Relaxed structures: SrTl

In strained SrTl, one Sr atom in 16 was replaced by K or Ba. All runs used one cell of 32 atoms, in which the atoms and the lattice normal to the strained plane relaxed.

SrTl (P4/mmm), under +2.4% of biaxial strain in the (001) plane, relaxed in PBEsol (Quantum ESPRESSO):
{"group": "P4/mmm", "cell": {"a": 4.121, "c": 3.893}, "sites": [["Sr", "1d", 0.5, 0.5, 0.5], ["Tl", "1a", 0, 0, 0]]}

K substituting for Sr in SrTl (P4/mmm), under +2.4% of biaxial strain in the (001) plane, 1 in 16, relaxed in PBEsol (Quantum ESPRESSO):
{"group": "I4/mmm", "cell": {"a": 11.655, "c": 15.622}, "sites": [["K", "2b", 0, 0, 0.5], ["Sr", "2a", 0, 0, 0], ["Sr", "4c", 0, 0.5, 0], ["Sr", "4d", 0, 0.5, 0.25], ["Sr", "4e", 0, 0, 0.2526], ["Sr", "8f", 0.25, 0.25, 0.25], ["Sr", "8h", 0.2484, 0.2484, 0.5], ["Tl", "16n", 0, 0.2514, 0.1257], ["Tl", "16n", 0, 0.2542, 0.3733]]}

Ba substituting for Sr in SrTl (P4/mmm), under +2.4% of biaxial strain in the (001) plane, 1 in 16, relaxed in PBEsol (Quantum ESPRESSO):
{"group": "I4/mmm", "cell": {"a": 11.655, "c": 15.674}, "sites": [["Ba", "2b", 0, 0, 0.5], ["Sr", "2a", 0, 0, 0], ["Sr", "4c", 0, 0.5, 0], ["Sr", "4d", 0, 0.5, 0.25], ["Sr", "4e", 0, 0, 0.2495], ["Sr", "8f", 0.25, 0.25, 0.25], ["Sr", "8h", 0.2493, 0.2493, 0], ["Tl", "16n", 0, 0.2524, 0.1258], ["Tl", "16n", 0, 0.255, 0.373]]}
